Relaxed structures: CaPdAl6

In CaPdAl6, every Al atom was replaced by Zn or Ga. Each began in the structure of CaPdAl6, and the atoms and the lattice relaxed within its symmetry.

CaPdAl6 (P4/mmm), relaxed in LDA (VASP):
{"group": "P4/mmm", "cell": {"a": 4.171, "c": 8.572}, "sites": [["Al", "2h", 0.5, 0.5, 0.1461], ["Al", "4i", 0, 0.5, 0.3326], ["Ca", "1a", 0, 0, 0], ["Pd", "1b", 0, 0, 0.5]]}

CaPdAl6 (P4/mmm), relaxed in r2SCAN+rVV10+SOC (our DFT code):
{"group": "P4/mmm", "cell": {"a": 4.224, "c": 8.599}, "sites": [["Al", "2h", 0.5, 0.5, 0.1476], ["Al", "4i", 0, 0.5, 0.3334], ["Ca", "1a", 0, 0, 0], ["Pd", "1b", 0, 0, 0.5]]}

CaPdAl6 (P4/mmm), relaxed in MS-PBEl (VASP):
{"group": "P4/mmm", "cell": {"a": 4.285, "c": 8.542}, "sites": [["Al", "2h", 0.5, 0.5, 0.1494], ["Al", "4i", 0, 0.5, 0.334], ["Ca", "1a", 0, 0, 0], ["Pd", "1b", 0, 0, 0.5]]}

CaPdZn6 (P4/mmm), unstable to distortion according to a learned potential, relaxed in PBEsol (our DFT code):
{"group": "P4/mmm", "cell": {"a": 4.211, "c": 7.984}, "sites": [["Ca", "1a", 0, 0, 0], ["Pd", "1b", 0, 0, 0.5], ["Zn", "2h", 0.5, 0.5, 0.1507], ["Zn", "4i", 0, 0.5, 0.3258]]}

CaPdZn6 (P4/mmm), unstable to distortion according to a learned potential, relaxed in LDA (VASP):
{"group": "P4/mmm", "cell": {"a": 4.146, "c": 7.907}, "sites": [["Ca", "1a", 0, 0, 0], ["Pd", "1b", 0, 0, 0.5], ["Zn", "2h", 0.5, 0.5, 0.1499], ["Zn", "4i", 0, 0.5, 0.3242]]}

CaPdZn6 (P4/mmm), unstable to distortion according to a learned potential, relaxed in r2SCAN+rVV10+SOC (our DFT code):
{"group": "P4/mmm", "cell": {"a": 4.211, "c": 8.004}, "sites": [["Ca", "1a", 0, 0, 0], ["Pd", "1b", 0, 0, 0.5], ["Zn", "2h", 0.5, 0.5, 0.1509], ["Zn", "4i", 0, 0.5, 0.3258]]}

CaPdZn6 (P4/mmm), unstable to distortion according to a learned potential, relaxed in HSE06 (our DFT code):
{"group": "P4/mmm", "cell": {"a": 4.226, "c": 8.439}, "sites": [["Ca", "1a", 0, 0, 0], ["Pd", "1b", 0, 0, 0.5], ["Zn", "2h", 0.5, 0.5, 0.1472], ["Zn", "4i", 0, 0.5, 0.3288]]}

CaPdGa6 (P4/mmm), relaxed in PBEsol (our DFT code):
{"group": "P4/mmm", "cell": {"a": 4.284, "c": 8.077}, "sites": [["Ca", "1a", 0, 0, 0], ["Ga", "2h", 0.5, 0.5, 0.1491], ["Ga", "4i", 0, 0.5, 0.3279], ["Pd", "1b", 0, 0, 0.5]]}

CaPdGa6 (P4/mmm), relaxed in LDA (VASP):
{"group": "P4/mmm", "cell": {"a": 4.232, "c": 7.982}, "sites": [["Ca", "1a", 0, 0, 0], ["Ga", "2h", 0.5, 0.5, 0.1488], ["Ga", "4i", 0, 0.5, 0.3267], ["Pd", "1b", 0, 0, 0.5]]}

CaPdGa6 (P4/mmm), relaxed in r2SCAN+rVV10+SOC (our DFT code):
{"group": "P4/mmm", "cell": {"a": 4.291, "c": 8.048}, "sites": [["Ca", "1a", 0, 0, 0], ["Ga", "2h", 0.5, 0.5, 0.1498], ["Ga", "4i", 0, 0.5, 0.3278], ["Pd", "1b", 0, 0, 0.5]]}

CaPdGa6 (P4/mmm), relaxed in HSE06 (our DFT code):
{"group": "P4/mmm", "cell": {"a": 4.352, "c": 8.082}, "sites": [["Ca", "1a", 0, 0, 0], ["Ga", "2h", 0.5, 0.5, 0.1511], ["Ga", "4i", 0, 0.5, 0.3295], ["Pd", "1b", 0, 0, 0.5]]}

CaPdGa6 (P4/mmm), held on the lattice of CaPdAl6, relaxed in r2SCAN (our DFT code):
{"group": "P4/mmm", "cell": {"a": 4.236, "c": 8.603}, "sites": [["Ca", "1a", 0, 0, 0], ["Ga", "2h", 0.5, 0.5, 0.1459], ["Ga", "4i", 0, 0.5, 0.3264], ["Pd", "1b", 0, 0, 0.5]]}

CaPdGa6 (P4/mmm), held on the lattice of CaPdAl6, relaxed in PBEsol (our DFT code):
{"group": "P4/mmm", "cell": {"a": 4.204, "c": 8.634}, "sites": [["Ca", "1a", 0, 0, 0], ["Ga", "2h", 0.5, 0.5, 0.1447], ["Ga", "4i", 0, 0.5, 0.3263], ["Pd", "1b", 0, 0, 0.5]]}

CaPdGa6 (P4/mmm), held on the lattice of CaPdAl6, relaxed in LDA (VASP):
{"group": "P4/mmm", "cell": {"a": 4.171, "c": 8.572}, "sites": [["Ca", "1a", 0, 0, 0], ["Ga", "2h", 0.5, 0.5, 0.1445], ["Ga", "4i", 0, 0.5, 0.3255], ["Pd", "1b", 0, 0, 0.5]]}

CaPdGa6 (P4/mmm), held on the lattice of CaPdAl6, relaxed in r2SCAN+rVV10+SOC (our DFT code):
{"group": "P4/mmm", "cell": {"a": 4.225, "c": 8.597}, "sites": [["Ca", "1a", 0, 0, 0], ["Ga", "2h", 0.5, 0.5, 0.1457], ["Ga", "4i", 0, 0.5, 0.3264], ["Pd", "1b", 0, 0, 0.5]]}

CaPdGa6 (P4/mmm), held on the lattice of CaPdAl6, relaxed in MS-PBEl (VASP):
{"group": "P4/mmm", "cell": {"a": 4.285, "c": 8.543}, "sites": [["Ca", "1a", 0, 0, 0], ["Ga", "2h", 0.5, 0.5, 0.1462], ["Ga", "4i", 0, 0.5, 0.3288], ["Pd", "1b", 0, 0, 0.5]]}

CaPdGa6 (P4/mmm), held on the lattice of CaPdAl6, relaxed in HSE06 (our DFT code):
{"group": "P4/mmm", "cell": {"a": 4.239, "c": 8.601}, "sites": [["Ca", "1a", 0, 0, 0], ["Ga", "2h", 0.5, 0.5, 0.1462], ["Ga", "4i", 0, 0.5, 0.3274], ["Pd", "1b", 0, 0, 0.5]]}
